Relaxed structures: In2GaAl5As8

In In2GaAl5As8, one Al atom in 10 (site 5 of 5) was replaced by Zn or Ge. All runs used one cell of 32 atoms, in which the atoms and the lattice relaxed.

In2GaAl5As8 (Pm), relaxed in r2SCAN (VASP):
{"group": "Pm", "cell": {"a": 7.084, "b": 4.085, "c": 13.55, "beta": 100.0}, "sites": [["Al", "1a", 0.0045, 0, 0.0019], ["Al", "1a", 0.2498, 0, 0.7498], ["Al", "1a", 0.4955, 0, 0.4978], ["Al", "1b", 0.2493, 0.5, 0.2499], ["Al", "1b", 0.4945, 0.5, 0.9975], ["As", "1a", 0.0777, 0, 0.186], ["As", "1a", 0.3108, 0, 0.9348], ["As", "1a", 0.544, 0, 0.6807], ["As", "1a", 0.8163, 0, 0.4477], ["As", "1b", 0.0777, 0.5, 0.6866], ["As", "1b", 0.3128, 0.5, 0.4348], ["As", "1b", 0.5436, 0.5, 0.1806], ["As", "1b", 0.8158, 0.5, 0.9484], ["Ga", "1b", 0.0062, 0.5, 0.5023], ["In", "1a", 0.7509, 0, 0.2506], ["In", "1b", 0.7507, 0.5, 0.7509]]}

In2GaAl5As8 (Pm), relaxed in PBEsol (GPAW):
{"group": "Pm", "cell": {"a": 7.081, "b": 4.088, "c": 13.545, "beta": 100.02}, "sites": [["Al", "1a", 0.0043, 0, 0.0017], ["Al", "1a", 0.2497, 0, 0.75], ["Al", "1a", 0.4957, 0, 0.4977], ["Al", "1b", 0.2492, 0.5, 0.25], ["Al", "1b", 0.4947, 0.5, 0.9975], ["As", "1a", 0.0767, 0, 0.1861], ["As", "1a", 0.3111, 0, 0.9351], ["As", "1a", 0.5453, 0, 0.6812], ["As", "1a", 0.8158, 0, 0.4468], ["As", "1b", 0.0768, 0.5, 0.6869], ["As", "1b", 0.313, 0.5, 0.435], ["As", "1b", 0.5449, 0.5, 0.1811], ["As", "1b", 0.8157, 0.5, 0.9477], ["Ga", "1b", 0.0057, 0.5, 0.502], ["In", "1a", 0.7508, 0, 0.2504], ["In", "1b", 0.7507, 0.5, 0.7509]]}

Zn substituting for Al (site 5 of 5) in In2GaAl5As8 (Pm), 1 in 10, relaxed in r2SCAN (VASP):
32
Lattice="-7.047 4.0862 0.0051 -7.047 -4.0862 0.0051 4.6885 0 13.3831" pbc="T T T"
Al -14.069 0 0.028
Al -7.008 0 0.035
As -3.637 -2.046 2.417
As -3.637 2.046 2.417
As -6.943 0 2.495
As 0.109 0 2.482
Al -5.881 -2.043 3.347
Al -5.881 2.043 3.347
In -9.397 0 3.369
In -2.349 0 3.362
As -5.868 -2.042 5.817
As -5.868 2.042 5.817
As -9.394 0 5.989
As -2.343 0 5.994
Ga -8.189 -2.037 6.744
Al -4.729 0 6.67
Al 2.317 0 6.666
Ga -8.189 2.037 6.744
As -4.809 0 9.118
As 2.198 0 9.097
As -1.045 -2.035 9.178
As -1.045 2.035 9.178
Al -7.075 0 10.039
In -3.51 -2.063 10.05
Zn -0.041 0 10.098
In -3.51 2.063 10.05
As -7.059 0 12.514
As -0.019 0 12.53
As -3.536 -2.041 12.687
As -3.536 2.041 12.687
Al 1.119 -2.029 13.349
Al 1.119 2.029 13.349

Zn substituting for Al (site 5 of 5) in In2GaAl5As8 (Pm), 1 in 10, relaxed in PBEsol (GPAW):
32
Lattice="-7.0395 4.0868 0.0067 -7.0395 -4.0868 0.0067 4.6803 0 13.3726" pbc="T T T"
Al -14.055 0 0.027
Al -7 0 0.031
As -3.626 -2.046 2.419
As -3.626 2.046 2.419
As -6.943 0 2.494
As 0.101 0 2.479
Al -5.877 -2.043 3.349
Al -5.877 2.043 3.349
In -9.39 0 3.37
In -2.349 0 3.36
As -5.862 -2.043 5.819
As -5.862 2.043 5.819
As -9.388 0 5.979
As -2.343 0 5.98
Ga -8.185 -2.037 6.742
Al -4.725 0 6.67
Al 2.313 0 6.667
Ga -8.185 2.037 6.742
As -4.797 0 9.122
As 2.189 0 9.103
As -1.047 -2.022 9.182
As -1.047 2.022 9.182
In -3.507 -2.068 10.04
Al -7.074 0 10.033
In -3.507 2.068 10.04
Zn -0.041 0 10.09
As -7.052 0 12.509
As -0.02 0 12.509
As -3.535 -2.041 12.667
As -3.535 2.041 12.667
Al 1.116 -2.028 13.337
Al 1.116 2.028 13.337

Ge substituting for Al (site 5 of 5) in In2GaAl5As8 (Pm), 1 in 10, relaxed in r2SCAN (VASP):
32
Lattice="-7.0805 4.1219 -0.0044 -7.0805 -4.1219 -0.0044 4.7288 0 13.3304" pbc="T T T"
Al -14.117 0 0.029
Al -7.051 0 0.03
As -3.652 -2.047 2.402
As -3.652 2.047 2.402
As -6.977 0 2.485
As 0.123 0 2.492
Al -5.902 -2.055 3.323
In -9.463 0 3.334
Al -5.902 2.055 3.323
In -2.351 0 3.352
As -5.885 -2.052 5.792
As -5.885 2.052 5.792
As -9.459 0 5.969
As -2.343 0 5.985
Ga -8.229 -2.046 6.65
Al -4.736 0 6.621
Al 2.305 0 6.621
Ga -8.229 2.046 6.65
As -1.075 -2.161 9.128
As -4.79 0 9.07
As 2.218 0 9.086
As -1.075 2.161 9.128
In -3.539 -2.073 10.015
Al -7.025 0 10.01
Ge -0.094 0 9.955
In -3.539 2.073 10.015
As -7.055 0 12.469
As 0.025 0 12.48
As -3.512 -2.064 12.646
As -3.512 2.064 12.646
Al -5.905 -2.055 13.288
Al -5.905 2.055 13.288

Ge substituting for Al (site 5 of 5) in In2GaAl5As8 (Pm), 1 in 10, relaxed in PBEsol (GPAW):
32
Lattice="-7.0757 4.1251 -0.0021 -7.0757 -4.1251 -0.0021 4.7212 0 13.3142" pbc="T T T"
Al -14.111 0 0.027
Al -7.05 0 0.029
As -3.644 -2.046 2.404
As -3.644 2.046 2.404
As -6.983 0 2.486
As 0.116 0 2.489
Al -5.902 -2.055 3.32
In -9.464 0 3.331
In -2.35 0 3.344
Al -5.902 2.055 3.32
As -5.882 -2.054 5.79
As -5.882 2.054 5.79
As -9.454 0 5.965
As -2.347 0 5.966
Ga -8.225 -2.054 6.642
Al -4.736 0 6.61
Al 2.298 0 6.615
Ga -8.225 2.054 6.642
As -1.078 -2.156 9.126
As -4.775 0 9.066
As 2.217 0 9.086
As -1.078 2.156 9.126
Ge -0.101 0 9.941
In -3.539 -2.076 10.01
Al -7.013 0 10.01
In -3.539 2.076 10.01
As -7.054 0 12.467
As 0.02 0 12.456
As -3.513 -2.065 12.628
As -3.513 2.065 12.628
Al -5.904 -2.055 13.271
Al -5.904 2.055 13.271
